Crystal record: Na2CuMnF6 (P4mm)

The starting structure is that of K2MgCuF6 (P4/mmm), with Mg replaced by Mn, and K replaced by Na.

VASP relaxed the atoms and the lattice in PBE+U, with PBE PAW potentials (F, Na_pv, Mn_pv, Cu), a 520 eV cutoff, Gaussian smearing of 0.05 eV, U = 3.9 eV on Mn d and 6×6×2 k-points along the computed cell's own vectors. r2SCAN was run once at that geometry, with no U, from the same starting spins. The spins are collinear and spin–orbit coupling is left out, so no moment has an orbital part. An atom's moment is the part within a sphere round it, so the atoms' moments needn't add up to the cell's. In a test, such moments on V to Ni lay typically 0.2 to 0.4 μB from measured ordered moments. In a test, a search of spin orders like the one below ended with antiparallel spins for three in four known antiferromagnets, and with parallel ones for seven in eight ferromagnets.

Computing times, on virtual CPUs of a shared Intel Xeon server
Method | k-points | Work | Runs | Total CPU time
PBE+U (VASP) | 6×6×2 | 1 cell of 20 atoms, relaxed | 21 | 13 h
r2SCAN (VASP) | 6×6×2 | 1 cell of 20 atoms, fixed geometry | 1 | 2.2 h
A total includes any relaxation, mostly from another method's geometry, and further runs for band edges, spin states, other properties or references, whose cells and meshes can differ.

A machine-learned potential finds that the relaxed structure, once disturbed, distorts and gains about 66 meV per atom or more. In a metal, r2SCAN tends to overstate moments. The PBE+U formation energy is against the pure elements, each relaxed by the same method but with no U on Mn. It includes the fitted corrections of Wang et al. (2021) that the Materials Project uses: −0.462 eV for each F and −1.668 eV for each Mn. In a test on known compounds, such values lay typically 0.05 eV per atom from measured enthalpies, and over 0.18 in one case of ten. It doesn't show whether the crystal is stable against other compounds.

Net spin moment of the 20-atom cell: PBE+U gives 0.00 μB, r2SCAN gives 0.00 μB
Formation energy: PBE+U gives −2.592 eV/atom
Volume: PBE+U gives 14.03 Å³ per atom

In PBE+U the state given has antiparallel spins that cancel, and no gap or one of under 0.1 eV. Its spins started with sizes of 5 μB on Mn and 1 μB on Cu. The cell was doubled to hold this order. The crystal was first relaxed from a start with parallel spins, and two other patterns of signs were then tried at that geometry. The lower lay 34 meV per atom of Cu or Mn below the first state, so it was relaxed in its turn and is the one given. The first had parallel spins, with a net moment of 11.27 μB for this cell. An order that wasn't tried may lie lower. The relaxation kept the symmetry of the atoms and their starting spins. Any distortions of under 0.02 Å were then averaged out. The crystal started in the space group P4/mmm and ended in P4mm. That change may belong to this one state at 0 K, and need not be seen in a sample.

The crystal is tetragonal (P4mm). Its 20-atom cell in JSON:
{"lattice_angstrom": [[4.1419, 0.0, 0.0], [0.0, 4.1419, 0.0], [0.0, 0.0, 16.3624]], "species": ["F", "F", "F", "F", "F", "F", "F", "F", "F", "F", "F", "F", "Na", "Na", "Na", "Na", "Mn", "Mn", "Cu", "Cu"], "fractional": [[0.0, 0.0, 0.1266], [0.0, 0.0, 0.3825], [0.0, 0.5, 0.0067], [0.0, 0.5, 0.2669], [0.5, 0.0, 0.0067], [0.5, 0.0, 0.2669], [0.0, 0.0, 0.6266], [0.0, 0.0, 0.8825], [0.0, 0.5, 0.5067], [0.0, 0.5, 0.7669], [0.5, 0.0, 0.5067], [0.5, 0.0, 0.7669], [0.5, 0.5, 0.0811], [0.5, 0.5, 0.3565], [0.5, 0.5, 0.5811], [0.5, 0.5, 0.8565], [0.0, 0.0, 0.2534], [0.0, 0.0, 0.7534], [0.0, 0.0, 0.0025], [0.0, 0.0, 0.5025]]}

Spin moments in μB, in the same order of atoms:
PBE+U: 0.05 −0.05 0.07 0.04 0.07 0.04 −0.05 0.05 −0.07 −0.04 −0.07 −0.04 0.00 0.00 0.00 0.00 4.60 −4.60 0.66 −0.66
r2SCAN: 0.06 −0.03 0.06 0.05 0.06 0.05 −0.06 0.03 −0.06 −0.05 −0.06 −0.05 0.00 0.00 0.00 0.00 4.50 −4.50 0.66 −0.66